Relaxed structures: Hf4ZrTi3O4

Biaxial strain was applied to Hf4ZrTi3O4 in the (010) plane. Positive strain is tensile. Indices refer to the conventional cell of the ordered crystal (Cm). On the hexagonal axes of the simpler crystal in which Hf, Zr and Ti aren't told apart, (010) is of the type {11-20}. The atoms and the rest of the lattice relaxed, so that the only stress is the imposed one.

Hf4ZrTi3O4 (Cm), -1.6% biaxial strain in the (010) plane, relaxed in r2SCAN (VASP):
{"group": "Cm", "cell": {"a": 9.936, "b": 6.323, "c": 7.257, "beta": 132.95}, "sites": [["Hf", "4b", 0.0493, 0.2513, 0.3262], ["Hf", "4b", 0.4553, 0.2513, 0.6745], ["O", "2a", 0.4897, 0.5, 0.4835], ["O", "2a", 0.4986, 0, 0.4982], ["O", "4b", 0.2517, 0.262, 0.0076], ["Ti", "2a", 0.2005, 0, 0.1674], ["Ti", "2a", 0.202, 0.5, 0.1674], ["Ti", "2a", 0.2997, 0.5, 0.8324], ["Zr", "2a", 0.2968, 0, 0.8342]]}

Hf4ZrTi3O4 (Cm), -1.6% biaxial strain in the (010) plane, relaxed in PBEsol (VASP):
{"group": "Cm", "cell": {"a": 9.762, "b": 6.329, "c": 7.176, "beta": 132.32}, "sites": [["Hf", "4b", 0.0474, 0.2514, 0.3252], ["Hf", "4b", 0.4571, 0.2516, 0.6754], ["O", "2a", 0.4895, 0.5, 0.4834], ["O", "2a", 0.499, 0, 0.4987], ["O", "4b", 0.2513, 0.2616, 0.0077], ["Ti", "2a", 0.2058, 0.5, 0.1674], ["Ti", "2a", 0.2064, 0, 0.1687], ["Ti", "2a", 0.2943, 0.5, 0.8315], ["Zr", "2a", 0.2934, 0, 0.8337]]}

Hf4ZrTi3O4 (Cm), -0.8% biaxial strain in the (010) plane, relaxed in r2SCAN (VASP):
{"group": "Cm", "cell": {"a": 10.017, "b": 6.289, "c": 7.316, "beta": 132.95}, "sites": [["Hf", "4b", 0.0498, 0.2513, 0.3269], ["Hf", "4b", 0.4549, 0.2513, 0.6739], ["O", "2a", 0.4899, 0.5, 0.4837], ["O", "2a", 0.4983, 0, 0.4978], ["O", "4b", 0.2518, 0.2613, 0.0079], ["Ti", "2a", 0.1994, 0, 0.1661], ["Ti", "2a", 0.2017, 0.5, 0.1668], ["Ti", "2a", 0.3003, 0.5, 0.8333], ["Zr", "2a", 0.2974, 0, 0.8349]]}

Hf4ZrTi3O4 (Cm), -0.8% biaxial strain in the (010) plane, relaxed in PBEsol (VASP):
{"group": "Cm", "cell": {"a": 9.841, "b": 6.294, "c": 7.235, "beta": 132.32}, "sites": [["Hf", "4b", 0.0477, 0.2514, 0.3257], ["Hf", "4b", 0.4569, 0.2515, 0.6749], ["O", "2a", 0.4896, 0.5, 0.4835], ["O", "2a", 0.4987, 0, 0.4982], ["O", "4b", 0.2514, 0.2612, 0.008], ["Ti", "2a", 0.2054, 0, 0.1676], ["Ti", "2a", 0.2056, 0.5, 0.1671], ["Ti", "2a", 0.2948, 0.5, 0.8322], ["Zr", "2a", 0.2939, 0, 0.8342]]}

Hf4ZrTi3O4 (Cm), +0.8% biaxial strain in the (010) plane, relaxed in r2SCAN (VASP):
{"group": "Cm", "cell": {"a": 10.178, "b": 6.226, "c": 7.434, "beta": 132.95}, "sites": [["Hf", "4b", 0.051, 0.2513, 0.329], ["Hf", "4b", 0.4537, 0.2511, 0.6717], ["O", "2a", 0.4903, 0.5, 0.4842], ["O", "2a", 0.498, 0, 0.4972], ["O", "4b", 0.2519, 0.2601, 0.0084], ["Ti", "2a", 0.1965, 0, 0.1626], ["Ti", "2a", 0.2007, 0.5, 0.165], ["Ti", "2a", 0.3022, 0.5, 0.8358], ["Zr", "2a", 0.2993, 0, 0.8371]]}

Hf4ZrTi3O4 (Cm), +0.8% biaxial strain in the (010) plane, relaxed in PBEsol (VASP):
{"group": "Cm", "cell": {"a": 10.0, "b": 6.226, "c": 7.351, "beta": 132.32}, "sites": [["Hf", "4b", 0.0488, 0.2513, 0.3276], ["Hf", "4b", 0.456, 0.2514, 0.6731], ["O", "2a", 0.4897, 0.5, 0.4834], ["O", "2a", 0.498, 0, 0.4972], ["O", "4b", 0.2518, 0.2605, 0.0088], ["Ti", "2a", 0.2027, 0, 0.1642], ["Ti", "2a", 0.2046, 0.5, 0.1656], ["Ti", "2a", 0.2965, 0.5, 0.8346], ["Zr", "2a", 0.2954, 0, 0.836]]}

Hf4ZrTi3O4 (Cm), +1.6% biaxial strain in the (010) plane, relaxed in r2SCAN (VASP):
{"group": "Cm", "cell": {"a": 10.259, "b": 6.195, "c": 7.493, "beta": 132.95}, "sites": [["Hf", "4b", 0.0518, 0.2513, 0.3305], ["Hf", "4b", 0.4528, 0.251, 0.6701], ["O", "2a", 0.4906, 0.5, 0.4845], ["O", "2a", 0.4978, 0, 0.497], ["O", "4b", 0.252, 0.2596, 0.0086], ["Ti", "2a", 0.1947, 0, 0.1602], ["Ti", "2a", 0.1998, 0.5, 0.1636], ["Ti", "2a", 0.3034, 0.5, 0.8375], ["Zr", "2a", 0.3006, 0, 0.8388]]}

Hf4ZrTi3O4 (Cm), +1.6% biaxial strain in the (010) plane, relaxed in PBEsol (VASP):
{"group": "Cm", "cell": {"a": 10.079, "b": 6.195, "c": 7.41, "beta": 132.32}, "sites": [["Hf", "4b", 0.0496, 0.2513, 0.3291], ["Hf", "4b", 0.4553, 0.2513, 0.6716], ["O", "2a", 0.4897, 0.5, 0.4833], ["O", "2a", 0.4977, 0, 0.4968], ["O", "4b", 0.252, 0.2601, 0.0093], ["Ti", "2a", 0.2008, 0, 0.1618], ["Ti", "2a", 0.2037, 0.5, 0.1643], ["Ti", "2a", 0.2978, 0.5, 0.8365], ["Zr", "2a", 0.2965, 0, 0.8375]]}

Hf4ZrTi3O4 (Cm), +1.6% biaxial strain in the (010) plane, other dimensions held, relaxed in r2SCAN (VASP):
{"group": "Cm", "cell": {"a": 10.259, "b": 6.256, "c": 7.493, "beta": 132.95}, "sites": [["Hf", "4b", 0.0509, 0.2513, 0.3295], ["Hf", "4b", 0.4535, 0.251, 0.6712], ["O", "2a", 0.4906, 0.5, 0.4845], ["O", "2a", 0.4979, 0, 0.4973], ["O", "4b", 0.2519, 0.2598, 0.0082], ["Ti", "2a", 0.1956, 0, 0.1619], ["Ti", "2a", 0.2004, 0.5, 0.1645], ["Ti", "2a", 0.3028, 0.5, 0.8365], ["Zr", "2a", 0.2998, 0, 0.8377]]}

Hf4ZrTi3O4 (Cm), +1.6% biaxial strain in the (010) plane, other dimensions held, relaxed in PBEsol (VASP):
{"group": "Cm", "cell": {"a": 10.079, "b": 6.259, "c": 7.41, "beta": 132.32}, "sites": [["Hf", "4b", 0.0487, 0.2514, 0.3281], ["Hf", "4b", 0.4561, 0.2513, 0.6725], ["O", "2a", 0.4898, 0.5, 0.4835], ["O", "2a", 0.4978, 0, 0.4971], ["O", "4b", 0.2519, 0.2604, 0.0088], ["Ti", "2a", 0.202, 0, 0.1635], ["Ti", "2a", 0.2045, 0.5, 0.1651], ["Ti", "2a", 0.297, 0.5, 0.8353], ["Zr", "2a", 0.2957, 0, 0.8366]]}
